Orthorhombic In3BN4 from first principles

This crystal was built from Al3BN4 (Cmc21; itself made from AlN by substitution) by replacing Al by In.

Our DFT code relaxed the cell in PBE, with our DFT code's soft PAW datasets, plane waves to 420 eV, Gaussian smearing of 0.02 eV. That geometry also served for the hybrid r2SCAN0 (VASP). A copy was also relaxed with the machine-learned potential PET-OMat-S+D3(BJ).

Computing times, on virtual CPUs of a shared Intel Xeon (Granite Rapids) server
Method | k-points | One run
PBE (our DFT code) | 5×5×6 | 2.8 min on 1 CPU
r2SCAN0 (VASP) | 3×3×3 | not given
PET-OMat-S+D3(BJ) | n/a | under 1 s on 1 CPU
One run is the wall time to compute the 16-atom cell from scratch, at fixed geometry with those k-points, plus any analysis of its bands, orbitals and charges, which differs between methods.

The crystal is orthorhombic (Cmc21). Its primitive cell in fractional coordinates:
a, b, c = 6.722, 6.722, 5.171 Å; α, β, γ = 90°, 90°, 119.5°
B 0.5749 0.4251 0.9927
B 0.4251 0.5749 0.4927
N 0.4544 0.154 0.9138
N 0.0886 0.9114 0.4042
N 0.9114 0.0886 0.9042
N 0.5456 0.846 0.4138
N 0.846 0.5456 0.9138
N 0.5486 0.4514 0.3174
N 0.4514 0.5486 0.8174
N 0.154 0.4544 0.4138
In 0.4334 0.1087 0.4939
In 0.0866 0.9134 0.9904
In 0.9134 0.0866 0.4904
In 0.5666 0.8913 0.9939
In 0.8913 0.5666 0.4939
In 0.1087 0.4334 0.9939

At 0 K, PBE finds no imaginary vibration at the zone centre. In PBE it is unstable against its elements.

Property | PBE | r2SCAN0 | PET-OMat-S+D3(BJ)
Band gap (eV) | 0.22 | 2.03 | n/a
Formation energy (eV/atom) | 0.127 | n/a | −0.072
Volume per atom (Å³) | 12.71 | n/a | 12.42
Bulk modulus (GPa) | 145 | n/a | 150

The PBE gap is so narrow that the bands may be crossed or inverted.